Relaxed structures: Cu2CdGeSe4

The amount of Au in Cu2CdGeSe4 was varied, by putting it in place of one Cu atom in cells of 32 and 16 atoms. In each cell the atoms and the lattice relaxed.

Cu2CdGeSe4 (I-42m), relaxed in PBEsol (our DFT code):
{"group": "I-42m", "cell": {"a": 5.731, "c": 11.022}, "sites": [["Cd", "2a", 0, 0, 0], ["Cu", "4d", 0, 0.5, 0.25], ["Ge", "2b", 0, 0, 0.5], ["Se", "8i", 0.2328, 0.2328, 0.637]]}

Cu2CdGeSe4 (I-42m), relaxed in HSE06 (our DFT code) (doubtful: the k-mesh, or the interpolation on it, may be too coarse):
{"group": "I-42m", "cell": {"a": 5.777, "c": 11.129}, "sites": [["Cd", "2a", 0, 0, 0], ["Cu", "4d", 0, 0.5, 0.25], ["Ge", "2b", 0, 0, 0.5], ["Se", "8i", 0.2282, 0.2282, 0.6323]]}

Cu2CdGeSe4 (I-42m), relaxed in LDA (SIESTA):
{"group": "I-42m", "cell": {"a": 5.746, "c": 11.018}, "sites": [["Cd", "2a", 0, 0, 0], ["Cu", "4d", 0, 0.5, 0.25], ["Ge", "2b", 0, 0, 0.5], ["Se", "8i", 0.2346, 0.2346, 0.6369]]}

Au substituting for Cu in Cu2CdGeSe4 (I-42m), 12.5% Au, relaxed in PBEsol (our DFT code):
{"group": "I-4", "cell": {"a": 8.148, "c": 22.147}, "sites": [["Au", "2d", 0, 0.5, 0.75], ["Cd", "8g", 0.246, 0.7491, 0.3767], ["Cu", "2a", 0, 0, 0], ["Cu", "2b", 0, 0, 0.5], ["Cu", "2c", 0, 0.5, 0.25], ["Cu", "4e", 0, 0, 0.2529], ["Cu", "4f", 0, 0.5, 0.5022], ["Ge", "8g", 0.2467, 0.7485, 0.1236], ["Se", "8g", 0.0161, 0.235, 0.8109], ["Se", "8g", 0.0169, 0.7475, 0.0545], ["Se", "8g", 0.0182, 0.2515, 0.3069], ["Se", "8g", 0.0182, 0.7513, 0.5569]]}

Au substituting for Cu in Cu2CdGeSe4 (I-42m), 12.5% Au, relaxed in r2SCAN (our DFT code):
{"group": "I-4", "cell": {"a": 8.205, "c": 22.283}, "sites": [["Au", "2d", 0, 0.5, 0.75], ["Cd", "8g", 0.2466, 0.7494, 0.3766], ["Cu", "2a", 0, 0, 0], ["Cu", "2b", 0, 0, 0.5], ["Cu", "2c", 0, 0.5, 0.25], ["Cu", "4e", 0, 0, 0.2529], ["Cu", "4f", 0, 0.5, 0.5022], ["Ge", "8g", 0.2464, 0.7483, 0.1236], ["Se", "8g", 0.0188, 0.2349, 0.8118], ["Se", "8g", 0.0188, 0.7474, 0.0554], ["Se", "8g", 0.0201, 0.2514, 0.3079], ["Se", "8g", 0.0206, 0.7513, 0.5577]]}

Au substituting for Cu in Cu2CdGeSe4 (I-42m), 12.5% Au, relaxed in HSE06 (our DFT code) (doubtful: differences from other cells or methods may come from unequal k-meshes, smearings or other settings):
{"group": "I-4", "cell": {"a": 8.214, "c": 22.468}, "sites": [["Au", "2d", 0, 0.5, 0.75], ["Cd", "8g", 0.247, 0.7492, 0.3766], ["Cu", "2a", 0, 0, 0], ["Cu", "2b", 0, 0, 0.5], ["Cu", "2c", 0, 0.5, 0.25], ["Cu", "4e", 0, 0, 0.2531], ["Cu", "4f", 0, 0.5, 0.5021], ["Ge", "8g", 0.2468, 0.7488, 0.1237], ["Se", "8g", 0.0201, 0.2367, 0.8125], ["Se", "8g", 0.0205, 0.7475, 0.0568], ["Se", "8g", 0.0217, 0.2516, 0.3094], ["Se", "8g", 0.0221, 0.7512, 0.559]]}

Au substituting for Cu in Cu2CdGeSe4 (I-42m), 12.5% Au, relaxed in LDA (SIESTA):
{"group": "I-4", "cell": {"a": 8.168, "c": 22.151}, "sites": [["Au", "2d", 0, 0.5, 0.75], ["Cd", "8g", 0.2461, 0.7495, 0.3768], ["Cu", "2a", 0, 0, 0], ["Cu", "2b", 0, 0, 0.5], ["Cu", "2c", 0, 0.5, 0.25], ["Cu", "4e", 0, 0, 0.2538], ["Cu", "4f", 0, 0.5, 0.5025], ["Ge", "8g", 0.2461, 0.7486, 0.1236], ["Se", "8g", 0.0141, 0.2339, 0.811], ["Se", "8g", 0.0147, 0.7473, 0.0545], ["Se", "8g", 0.0163, 0.252, 0.3072], ["Se", "8g", 0.0168, 0.7514, 0.557]]}

Au substituting for Cu in Cu2CdGeSe4 (I-42m), 25% Au, relaxed in PBEsol (our DFT code):
16
Lattice="-2.888 2.8978 -5.5718 2.888 -2.8978 -5.5718 -5.7768 -5.7964 0" pbc="T T T"
Se -4.335 -4.144 -9.707
Se -1.546 -1.55 -9.594
Cu -5.777 -2.898 -8.264
Cu -2.888 0 -8.35
Se -4.441 -1.323 -7.082
Se -1.336 1.322 -7.082
Se -1.285 -4.353 -7.042
Se 1.285 -1.443 -7.042
Ge 0.002 -5.751 -5.571
Cd -2.893 -2.85 -5.567
Ge -0.002 -0.045 -5.571
Cd -2.883 2.85 -5.567
Se -4.331 -4.551 -4.135
Se -1.342 -1.348 -4.022
Au -5.777 -2.898 -2.867
Cu -2.888 0 -2.83

Au substituting for Cu in Cu2CdGeSe4 (I-42m), 25% Au, relaxed in HSE06 (our DFT code) (doubtful: differences from other cells or methods may come from unequal k-meshes, smearings or other settings):
16
Lattice="-2.9091 2.9123 -5.6447 2.9091 -2.9123 -5.6447 -5.8321 -5.8385 0" pbc="T T T"
Se -4.341 -4.158 -9.876
Se -1.585 -1.584 -9.775
Cu -2.913 -0.003 -8.453
Cu -5.829 -2.923 -8.36
Se -1.285 -4.415 -7.101
Se 1.278 -1.417 -7.101
Se -4.5 -1.315 -7.115
Se -1.325 1.308 -7.115
Ge -0.008 -5.786 -5.643
Cd -2.913 -2.886 -5.638
Ge 0.001 -0.046 -5.643
Cd -2.912 2.879 -5.638
Se -4.407 -4.6 -4.231
Se -1.331 -1.335 -4.131
Au -5.829 -2.923 -2.918
Cu -2.913 -0.003 -2.87

Au substituting for Cu in Cu2CdGeSe4 (I-42m), 25% Au, relaxed in LDA (SIESTA):
16
Lattice="-2.8916 2.9061 -5.5754 2.8916 -2.9061 -5.5754 -5.7859 -5.8149 0" pbc="T T T"
Se -4.358 -4.156 -9.717
Se -1.539 -1.538 -9.605
Cu -2.892 -0.001 -8.355
Cu -5.785 -2.908 -8.245
Se -4.437 -1.33 -7.079
Se -1.347 1.329 -7.079
Se -1.3 -4.343 -7.048
Se 1.299 -1.471 -7.048
Ge -0.003 -5.758 -5.577
Cd -2.909 -2.859 -5.567
Ge 0.002 -0.056 -5.577
Cd -2.875 2.858 -5.567
Se -4.321 -4.566 -4.142
Se -1.354 -1.369 -4.03
Au -5.785 -2.908 -2.87
Cu -2.892 -0.001 -2.85
